Crystal record: Pb4GeSSe4 (I4/m)

Pb4GeSSe4 was built from Pb4SnSSe4 (I4/m; itself made from PbSe by substitution) by replacing Sn by Ge.

How was it computed?
HSE06: hybrid DFT (our DFT code), gave the structure
r2SCAN: meta-GGA DFT (our DFT code), relaxed for itself
MACE-MPA-0: machine-learned potential, relaxed for itself

Computing times, on virtual CPUs of a shared AMD EPYC server
Method | k-points | One run
HSE06 (our DFT code) | 3×3×3 | 46 s on 2 CPUs
HSE06 (VASP) | 3×3×3 | not given
r2SCAN (our DFT code) | 5×5×5 | 73 s on 1 CPU
LAK (VASP) | 5×5×5 | not given
TASK (GPAW) | 5×5×5 | not given
MACE-MPA-0 | n/a | under 1 s on 1 CPU
One run is the wall time to compute the 10-atom cell from scratch, at fixed geometry with those k-points, plus any analysis of its bands, orbitals and charges, which differs between methods. Semilocal runs correct the energies, forces and stresses of HSE06 (our DFT code) and HSE06 (VASP) for a coarse k-mesh, and a single run's time leaves them out.

A machine-learned potential finds that this structure, once disturbed, distorts and gains at least 23 meV per atom. Spin-orbit coupling is left out of the properties listed below, though the crystal holds Pb. The formation energy's elemental references include the S8 molecule. The HSE06 k-mesh is coarse, which can put its gap about 0.05 eV off.

Where are the atoms?
The crystal is tetragonal (I4/m). Its primitive cell in extended XYZ format, in Å:
10
Lattice="-4.7601 4.7601 3.0341 4.7601 -4.7601 3.0341 4.7601 4.7601 -3.0341" pbc="T T T"
S 0 0 0
Se 3.85 2.064 0
Se 0.91 2.696 3.034
Se 2.696 -0.91 3.034
Se 2.064 5.671 0
Ge 0 0 3.034
Pb -1.977 3.85 3.034
Pb 6.737 0.91 0
Pb 3.85 1.977 3.034
Pb 0.91 2.783 0

What does the calculation predict?
Property | HSE06 | r2SCAN | MACE-MPA-0
Band gap (eV) | 0.68 | 0.54 | n/a
Formation energy (eV/atom) | −0.478 | −0.543 | −0.475
Volume per atom (Å³) | 27.50 | 27.59 | 28.22
Bulk modulus (GPa) | n/a | n/a | 47

In HSE06 the gap is direct. PBEsol in our DFT code disagrees on the band gap, giving 0.10 eV. TASK in the program GPAW disagrees on the band gap, giving 1.11 eV.

What is known of its stability?
The polar vibrations of monochalcogenides of Ge, Sn or Pb are sensitive to the pseudopotential, the basis and, with a narrow gap or none, the k-mesh. Under one functional, two programs can differ on them by tens of cm⁻¹, and even on whether the cell is stable, so a difference between methods needn't come from the functional. At 0 K, HSE06 finds it unstable, with imaginary vibration at the zone centre (down to 161i cm⁻¹).